Relaxed structures: ScGa4Al3N8

In ScGa4Al3N8, every Ga atom was replaced by B or In. Each began in the structure of ScGa4Al3N8, and the atoms and the lattice relaxed within its symmetry.

ScB4Al3N8 (Pm), relaxed in PBEsol (VASP):
{"group": "Pm", "cell": {"a": 5.445, "b": 2.837, "c": 9.008, "beta": 91.87}, "sites": [["Al", "1a", 0.3235, 0, 0.9941], ["Al", "1b", 0.1751, 0.5, 0.2671], ["Al", "1b", 0.8263, 0.5, 0.0089], ["B", "1a", 0.6538, 0, 0.2563], ["B", "1a", 0.7727, 0, 0.7223], ["B", "1b", 0.1283, 0.5, 0.735], ["B", "1b", 0.8389, 0.5, 0.492], ["N", "1a", 0.2592, 0, 0.7853], ["N", "1a", 0.3858, 0, 0.3165], ["N", "1a", 0.6486, 0, 0.0779], ["N", "1a", 0.7366, 0, 0.5655], ["N", "1b", 0.1011, 0.5, 0.5586], ["N", "1b", 0.1508, 0.5, 0.0629], ["N", "1b", 0.81, 0.5, 0.3189], ["N", "1b", 0.8371, 0.5, 0.7935], ["Sc", "1a", 0.3522, 0, 0.5453]]}

ScIn4Al3N8 (Pm), relaxed in PBEsol (VASP):
{"group": "Pm", "cell": {"a": 5.823, "b": 3.358, "c": 10.936, "beta": 90.24}, "sites": [["Al", "1a", 0.3301, 0, 0.991], ["Al", "1b", 0.1656, 0.5, 0.7619], ["Al", "1b", 0.8358, 0.5, 0.9967], ["In", "1a", 0.665, 0, 0.238], ["In", "1a", 0.6656, 0, 0.7591], ["In", "1b", 0.1705, 0.5, 0.2399], ["In", "1b", 0.8381, 0.5, 0.5029], ["N", "1a", 0.3051, 0, 0.7054], ["N", "1a", 0.3313, 0, 0.1628], ["N", "1a", 0.654, 0, 0.4365], ["N", "1a", 0.667, 0, 0.955], ["N", "1b", 0.1651, 0.5, 0.9384], ["N", "1b", 0.1797, 0.5, 0.4364], ["N", "1b", 0.8366, 0.5, 0.1682], ["N", "1b", 0.8616, 0.5, 0.6991], ["Sc", "1a", 0.3288, 0, 0.5088]]}

ScIn4Al3N8 (Pm), held on the lattice of ScGa4Al3N8, relaxed in r2SCAN (VASP):
{"group": "Pm", "cell": {"a": 5.526, "b": 3.193, "c": 10.344, "beta": 90.21}, "sites": [["Al", "1a", 0.3306, 0, 0.9858], ["Al", "1b", 0.17, 0.5, 0.7639], ["Al", "1b", 0.8385, 0.5, 0.9952], ["In", "1a", 0.6638, 0, 0.2373], ["In", "1a", 0.6713, 0, 0.758], ["In", "1b", 0.1757, 0.5, 0.2403], ["In", "1b", 0.8307, 0.5, 0.5004], ["N", "1a", 0.3075, 0, 0.7128], ["N", "1a", 0.3309, 0, 0.158], ["N", "1a", 0.6417, 0, 0.4361], ["N", "1a", 0.6698, 0, 0.956], ["N", "1b", 0.165, 0.5, 0.9396], ["N", "1b", 0.1757, 0.5, 0.4366], ["N", "1b", 0.8395, 0.5, 0.1679], ["N", "1b", 0.8696, 0.5, 0.6971], ["Sc", "1a", 0.3197, 0, 0.515]]}

ScIn4Al3N8 (Pm), held on the lattice of ScGa4Al3N8, relaxed in PBEsol (VASP):
{"group": "Pm", "cell": {"a": 5.522, "b": 3.19, "c": 10.327, "beta": 90.23}, "sites": [["Al", "1a", 0.3305, 0, 0.9855], ["Al", "1b", 0.1698, 0.5, 0.7631], ["Al", "1b", 0.8388, 0.5, 0.9947], ["In", "1a", 0.6646, 0, 0.2374], ["In", "1a", 0.6703, 0, 0.7579], ["In", "1b", 0.1766, 0.5, 0.2414], ["In", "1b", 0.8302, 0.5, 0.5002], ["N", "1a", 0.3075, 0, 0.7119], ["N", "1a", 0.3313, 0, 0.1587], ["N", "1a", 0.641, 0, 0.4359], ["N", "1a", 0.6696, 0, 0.956], ["N", "1b", 0.1652, 0.5, 0.9395], ["N", "1b", 0.176, 0.5, 0.4376], ["N", "1b", 0.8407, 0.5, 0.1683], ["N", "1b", 0.8678, 0.5, 0.6969], ["Sc", "1a", 0.3201, 0, 0.515]]}
